Relaxed structures: Bi2Te2Se

Sheets with different numbers of (0001) layers were taken from layered Bi2Te2Se, stacked as in the bulk. Indices refer to the conventional cell of the ordered crystal (R-3m). Each sheet stands free in vacuum, and its atoms and in-plane lattice relaxed.

Bi2Te2Se (R-3m), relaxed in PBE+D3(BJ) (Quantum ESPRESSO):
{"group": "R-3m", "cell": {"a": 4.296, "c": 29.629}, "sites": [["Bi", "6c", 0, 0, 0.3951], ["Se", "3a", 0, 0, 0], ["Te", "6c", 0, 0, 0.2117]]}

Bi2Te2Se (R-3m), relaxed in PBE+D4 (CP2K):
{"group": "R-3m", "cell": {"a": 4.296, "c": 29.887}, "sites": [["Bi", "6c", 0, 0, 0.3945], ["Se", "3a", 0, 0, 0], ["Te", "6c", 0, 0, 0.2125]]}

A sheet of Bi2Te2Se (R-3m), 1 layer, relaxed in PBE+D3(BJ) (Quantum ESPRESSO):
5
Lattice="4.2645 0 0 -2.1323 3.6932 0 0 0 20.2158" pbc="T T F"
Te 0 2.462 6.469
Bi 2.132 1.231 8.253
Se 0 0 10.108
Bi 0 2.462 11.962
Te 2.132 1.231 13.747

A sheet of Bi2Te2Se (R-3m), 1 layer, relaxed in PBE+D4 (CP2K):
5
Lattice="4.2694 0 0 -2.1347 3.6974 0 0 0 20.2158" pbc="T T F"
Te 0 2.465 6.473
Bi 2.135 1.232 8.264
Se 0 0 10.108
Bi 0 2.465 11.952
Te 2.135 1.232 13.742

A sheet of Bi2Te2Se (R-3m), 2 layers, relaxed in PBE+D3(BJ) (Quantum ESPRESSO):
10
Lattice="4.2782 0 0 -2.1391 3.7051 0 0 0 30.1301" pbc="T T F"
Te 0 2.47 6.477
Bi 2.139 1.235 8.252
Se 0 0 10.1
Bi 0 2.47 11.938
Te 2.139 1.235 13.724
Te 0 0 16.406
Bi 0 2.47 18.192
Se 2.139 1.235 20.03
Bi 0 0 21.878
Te 0 2.47 23.654

A sheet of Bi2Te2Se (R-3m), 2 layers, relaxed in PBE+D4 (CP2K):
10
Lattice="4.2813 0 0 -2.1407 3.7077 0 0 0 30.1301" pbc="T T F"
Te 0 2.472 6.434
Bi 2.141 1.236 8.216
Se 0 0 10.057
Bi 0 2.472 11.892
Te 2.141 1.236 13.684
Te 0 0 16.446
Bi 0 2.472 18.238
Se 2.141 1.236 20.073
Bi 0 0 21.914
Te 0 2.472 23.697
